Relaxed structures: LiInO2

Biaxial strain was applied to LiInO2 in the (001) plane. Positive strain is tensile. The atoms and the rest of the lattice relaxed, so that the only stress is the imposed one.

LiInO2 (I41/amd), relaxed in WC (GPAW):
{"group": "I4_1/amd", "origin": 2, "cell": {"a": 4.343, "c": 9.28}, "sites": [["In", "4b", 0, 0.25, 0.375], ["Li", "4a", 0, 0.25, 0.875], ["O", "8e", 0, 0.25, 0.1409]]}

LiInO2 (I41/amd), relaxed in r2SCAN+rVV10 (VASP):
{"group": "I4_1/amd", "origin": 2, "cell": {"a": 4.333, "c": 9.19}, "sites": [["In", "4b", 0, 0.25, 0.375], ["Li", "4a", 0, 0.25, 0.875], ["O", "8e", 0, 0.25, 0.1378]]}

LiInO2 (I41/amd), relaxed in PBEsol+D3(BJ) (SIESTA):
{"group": "I4_1/amd", "origin": 2, "cell": {"a": 4.356, "c": 9.025}, "sites": [["In", "4b", 0, 0.25, 0.375], ["Li", "4a", 0, 0.25, 0.875], ["O", "8e", 0, 0.25, 0.1345]]}

LiInO2 (I41/amd), -3% biaxial strain in the (001) plane, relaxed in PBEsol (VASP):
{"group": "I4_1/amd", "origin": 2, "cell": {"a": 4.209, "c": 9.864}, "sites": [["In", "4b", 0, 0.25, 0.375], ["Li", "4a", 0, 0.25, 0.875], ["O", "8e", 0, 0.25, 0.1498]]}

LiInO2 (I41/amd), -3% biaxial strain in the (001) plane, relaxed in r2SCAN+rVV10 (VASP):
{"group": "I4_1/amd", "origin": 2, "cell": {"a": 4.203, "c": 9.72}, "sites": [["In", "4b", 0, 0.25, 0.375], ["Li", "4a", 0, 0.25, 0.875], ["O", "8e", 0, 0.25, 0.1462]]}

LiInO2 (I41/amd), -3% biaxial strain in the (001) plane, relaxed in PBEsol+D3(BJ) (SIESTA):
{"group": "I4_1/amd", "origin": 2, "cell": {"a": 4.225, "c": 9.44}, "sites": [["In", "4b", 0, 0.25, 0.375], ["Li", "4a", 0, 0.25, 0.875], ["O", "8e", 0, 0.25, 0.1412]]}

LiInO2 (I41/amd), -1.5% biaxial strain in the (001) plane, relaxed in PBEsol (VASP):
{"group": "I4_1/amd", "origin": 2, "cell": {"a": 4.274, "c": 9.524}, "sites": [["In", "4b", 0, 0.25, 0.375], ["Li", "4a", 0, 0.25, 0.875], ["O", "8e", 0, 0.25, 0.144]]}

LiInO2 (I41/amd), -1.5% biaxial strain in the (001) plane, relaxed in r2SCAN+rVV10 (VASP):
{"group": "I4_1/amd", "origin": 2, "cell": {"a": 4.268, "c": 9.41}, "sites": [["In", "4b", 0, 0.25, 0.375], ["Li", "4a", 0, 0.25, 0.875], ["O", "8e", 0, 0.25, 0.141]]}

LiInO2 (I41/amd), -1.5% biaxial strain in the (001) plane, relaxed in PBEsol+D3(BJ) (SIESTA):
{"group": "I4_1/amd", "origin": 2, "cell": {"a": 4.291, "c": 9.203}, "sites": [["In", "4b", 0, 0.25, 0.375], ["Li", "4a", 0, 0.25, 0.875], ["O", "8e", 0, 0.25, 0.137]]}

LiInO2 (I41/amd), +1.5% biaxial strain in the (001) plane, relaxed in PBEsol (VASP):
{"group": "I4_1/amd", "origin": 2, "cell": {"a": 4.404, "c": 9.069}, "sites": [["In", "4b", 0, 0.25, 0.375], ["Li", "4a", 0, 0.25, 0.875], ["O", "8e", 0, 0.25, 0.137]]}

LiInO2 (I41/amd), +1.5% biaxial strain in the (001) plane, relaxed in r2SCAN+rVV10 (VASP):
{"group": "I4_1/amd", "origin": 2, "cell": {"a": 4.398, "c": 9.016}, "sites": [["In", "4b", 0, 0.25, 0.375], ["Li", "4a", 0, 0.25, 0.875], ["O", "8e", 0, 0.25, 0.1355]]}

LiInO2 (I41/amd), +1.5% biaxial strain in the (001) plane, relaxed in PBEsol+D3(BJ) (SIESTA):
{"group": "I4_1/amd", "origin": 2, "cell": {"a": 4.421, "c": 8.88}, "sites": [["In", "4b", 0, 0.25, 0.375], ["Li", "4a", 0, 0.25, 0.875], ["O", "8e", 0, 0.25, 0.1326]]}

LiInO2 (I41/amd), +3% biaxial strain in the (001) plane, relaxed in PBEsol (VASP):
{"group": "I4_1/amd", "origin": 2, "cell": {"a": 4.469, "c": 8.907}, "sites": [["In", "4b", 0, 0.25, 0.375], ["Li", "4a", 0, 0.25, 0.875], ["O", "8e", 0, 0.25, 0.1349]]}

LiInO2 (I41/amd), +3% biaxial strain in the (001) plane, relaxed in WC (GPAW):
{"group": "I4_1/amd", "origin": 2, "cell": {"a": 4.474, "c": 8.93}, "sites": [["In", "4b", 0, 0.25, 0.375], ["Li", "4a", 0, 0.25, 0.875], ["O", "8e", 0, 0.25, 0.1361]]}

LiInO2 (I41/amd), +3% biaxial strain in the (001) plane, relaxed in r2SCAN+rVV10 (VASP):
{"group": "I4_1/amd", "origin": 2, "cell": {"a": 4.463, "c": 8.865}, "sites": [["In", "4b", 0, 0.25, 0.375], ["Li", "4a", 0, 0.25, 0.875], ["O", "8e", 0, 0.25, 0.1337]]}

LiInO2 (I41/amd), +3% biaxial strain in the (001) plane, relaxed in PBEsol+D3(BJ) (SIESTA):
{"group": "I4_1/amd", "origin": 2, "cell": {"a": 4.487, "c": 8.758}, "sites": [["In", "4b", 0, 0.25, 0.375], ["Li", "4a", 0, 0.25, 0.875], ["O", "8e", 0, 0.25, 0.1311]]}

LiInO2 (I41/amd), +3% biaxial strain in the (001) plane, other dimensions held, relaxed in PBEsol (VASP):
{"group": "I4_1/amd", "origin": 2, "cell": {"a": 4.469, "c": 9.269}, "sites": [["In", "4b", 0, 0.25, 0.375], ["Li", "4a", 0, 0.25, 0.875], ["O", "8e", 0, 0.25, 0.1419]]}

LiInO2 (I41/amd), +3% biaxial strain in the (001) plane, other dimensions held, relaxed in r2SCAN+rVV10 (VASP):
{"group": "I4_1/amd", "origin": 2, "cell": {"a": 4.463, "c": 9.191}, "sites": [["In", "4b", 0, 0.25, 0.375], ["Li", "4a", 0, 0.25, 0.875], ["O", "8e", 0, 0.25, 0.1398]]}

LiInO2 (I41/amd), +3% biaxial strain in the (001) plane, other dimensions held, relaxed in PBEsol+D3(BJ) (SIESTA):
{"group": "I4_1/amd", "origin": 2, "cell": {"a": 4.487, "c": 9.026}, "sites": [["In", "4b", 0, 0.25, 0.375], ["Li", "4a", 0, 0.25, 0.875], ["O", "8e", 0, 0.25, 0.1364]]}
